HfZr2Si3C6 (P31m)

HfZr2Si3C6 was derived from HfSiC2 (P3m1; itself made from SiC by substitution) by replacing 66.7% of the Hf by Ti in an ordered pattern, then replacing Ti by Zr.

Structure relaxed by PBE in the program VASP. Also run on that structure: SCAN (VASP). Relaxed separately: the machine-learned potential MACE-MPA-0.

Computing times, on virtual CPUs of a shared server
Method | k-points | One run
PBE (VASP) | 7×7×7 | 3.4 min on 1 CPU
SCAN (VASP) | 7×7×7 | 4.6 min on 2 CPUs
MACE-MPA-0 | n/a | under 1 s on 1 CPU
One run is the wall time to compute the 12-atom cell from scratch, at fixed geometry with those k-points, plus any analysis of its bands, orbitals and charges, which differs between methods.

The formation energy's elemental references include diamond-cubic C. In PBE, the valence edge lies off the points of symmetry and was only roughly located, which at times puts the hole mass 10% or more off.

The crystal is trigonal (P31m). Its primitive cell in extended XYZ format, in Å:
12
Lattice="-5.0734 -2.9291 0 0 5.8583 0 0 0 -5.4156" pbc="T T T"
C 0 1.953 -0.485
C -3.382 1.953 -0.512
C -1.691 -0.976 -0.485
C -3.382 3.892 -3.532
C -1.703 0.983 -3.532
C -5.061 0.983 -3.532
Si -3.382 3.903 -5.396
Si -1.693 0.977 -5.396
Si -5.072 0.977 -5.396
Zr 0 1.953 -2.766
Zr -1.691 -0.976 -2.766
Hf -3.382 1.953 -2.756

Hf has 4 C at 2.09 to 2.24 Å; Zr has 4 C at 2.10 to 2.28 Å; Si has 4 C at 1.86 to 2.02 Å.

Property | PBE | MACE-MPA-0 | SCAN
Band gap (eV) | 0.94 | n/a | 1.17
Formation energy (eV/atom) | −0.055 | 0.008 | n/a
Volume per atom (Å³) | 13.41 | 13.32 | n/a
Bulk modulus (GPa) | n/a | 162 | n/a
Harmonic-mean hole mass (m_e) | 0.39 | n/a | 0.43

In PBE the gap is nearly direct; the valence edge is mainly C p and Zr d; the conduction edge is mainly Zr d and Hf d.

At 0 K, MACE-MPA-0 finds it unstable, with imaginary vibration in a supercell of 24 atoms (down to 35i cm⁻¹).